Relaxed structures: HfTiSe4

One point defect at a time was put into HfTiSe4: Se vacancy (next to 3 Ti); Hf vacancy; O interstitial. The perfect cell has 24 atoms. Its lattice was held, and the atoms relaxed.

A neutral Se vacancy (next to 3 Ti) in HfTiSe4 (P-3m1), 24-atom cell, relaxed in r2SCAN+D3(BJ) (VASP):
{"group": "P3m1", "cell": {"a": 7.307, "c": 12.218}, "sites": [["Hf", "1a", 0, 0, 0.0037], ["Hf", "3d", 0, 0.5, 0], ["Se", "1b", "1/3", "2/3", 0.8694], ["Se", "1c", "2/3", "1/3", 0.1301], ["Se", "1c", "2/3", "1/3", 0.6471], ["Se", "3d", 0.1676, 0.3353, 0.1317], ["Se", "3d", 0.1726, 0.3452, 0.6059], ["Se", "3d", 0.3306, 0.1653, 0.871], ["Se", "3d", 0.3382, 0.1691, 0.3767], ["Ti", "1a", 0, 0, 0.4934], ["Ti", "3d", 0.5238, 0.0477, 0.508]]}

A neutral Se vacancy (next to 3 Ti) in HfTiSe4 (P-3m1), 24-atom cell, relaxed in rev-vdW-DF2 (VASP):
{"group": "P3m1", "cell": {"a": 7.275, "c": 12.128}, "sites": [["Hf", "1a", 0, 0, 0.0027], ["Hf", "3d", 0.5, 0, 0.9993], ["Se", "1b", "1/3", "2/3", 0.8652], ["Se", "1c", "2/3", "1/3", 0.1329], ["Se", "1c", "2/3", "1/3", 0.6423], ["Se", "3d", 0.1676, 0.3351, 0.1343], ["Se", "3d", 0.1715, 0.343, 0.613], ["Se", "3d", 0.3309, 0.1655, 0.8664], ["Se", "3d", 0.3383, 0.1691, 0.375], ["Ti", "1a", 0, 0, 0.4956], ["Ti", "3d", 0.5188, 0.0376, 0.5071]]}

A neutral Hf vacancy in HfTiSe4 (P-3m1), 24-atom cell, relaxed in rev-vdW-DF2 (VASP):
{"group": "P-3m1", "cell": {"a": 7.275, "c": 12.128}, "sites": [["Hf", "3e", 0, 0.5, 0], ["Se", "2d", "1/3", "2/3", 0.3751], ["Se", "2d", "1/3", "2/3", 0.8648], ["Se", "6i", 0.1662, 0.3325, 0.131], ["Se", "6i", 0.1667, 0.3333, 0.6234], ["Ti", "1b", 0, 0, 0.5], ["Ti", "3f", 0, 0.5, 0.5]]}

A neutral O interstitial in HfTiSe4 (P-3m1), 24-atom cell, relaxed in r2SCAN+D3(BJ) (VASP):
25
Lattice="7.3068 0 0 -3.6534 6.3279 0 0 0 12.2176" pbc="T T T"
Hf -1.679 3.113 0.157
Hf 1.7 3.113 0.157
O 0.01 1.888 0.423
Se -1.909 5.449 1.478
Se 1.929 5.449 1.478
Se 3.664 2.104 1.606
Se 0.01 2.803 2.372
Se 1.841 0.932 4.633
Se 5.487 0.932 4.633
Se 0.01 4.042 4.565
Se 3.664 4.115 4.62
Ti 3.664 0.011 6.101
Ti 1.848 3.029 6.114
Ti 5.48 3.029 6.114
Ti 3.664 6.164 6.113
Se -1.792 5.139 7.546
Se 1.812 5.139 7.546
Se 0.01 2.017 7.564
Se 3.664 1.983 7.583
Se 1.912 1.112 10.492
Se 5.416 1.112 10.492
Se 3.664 4.039 10.648
Se 0.01 4.229 10.639
Hf 3.664 6.258 11.905
Hf 3.664 0.048 12.11

A neutral O interstitial in HfTiSe4 (P-3m1), 24-atom cell, relaxed in rev-vdW-DF2 (VASP):
25
Lattice="7.2748 0 0 -3.6374 6.3001 0 0 0 12.1284" pbc="T T T"
Hf -1.674 3.076 0.141
Hf 1.694 3.076 0.141
O 0.01 1.842 0.391
Se -1.903 5.408 1.508
Se 1.924 5.408 1.508
Se 3.648 2.075 1.628
Se 0.01 2.786 2.357
Se 0.01 4.063 4.532
Se 1.832 0.959 4.574
Se 5.463 0.959 4.574
Se 3.648 4.125 4.558
Ti 3.648 0.043 6.072
Ti 1.839 3.039 6.086
Ti 5.456 3.039 6.086
Ti 3.648 6.154 6.073
Se -1.788 5.146 7.539
Se 1.808 5.146 7.539
Se 0.01 2.038 7.558
Se 3.648 1.999 7.578
Se 1.904 1.078 10.366
Se 5.391 1.078 10.366
Se 3.648 3.985 10.508
Se 0.01 4.189 10.503
Hf 3.648 6.182 11.814
Hf 3.648 0.022 12.017
